Relaxed structures: ScYTi2O6

In ScYTi2O6 at 4.5 GPa, every Ti atom was replaced by Ga or Lu. Each began in the structure of ScYTi2O6, and the atoms and the lattice relaxed at 4.5 GPa within its symmetry.

ScYLu2O6 (R32), at 4.5 GPa, relaxed in PBEsol (VASP):
{"group": "R32", "cell": {"a": 5.649, "c": 13.911}, "sites": [["Lu", "6c", 0, 0, 0.2503], ["O", "9d", 0, 0.3513, 0], ["O", "9e", 0, 0.6254, 0.5], ["Sc", "3a", 0, 0, 0], ["Y", "3b", 0, 0, 0.5]]}
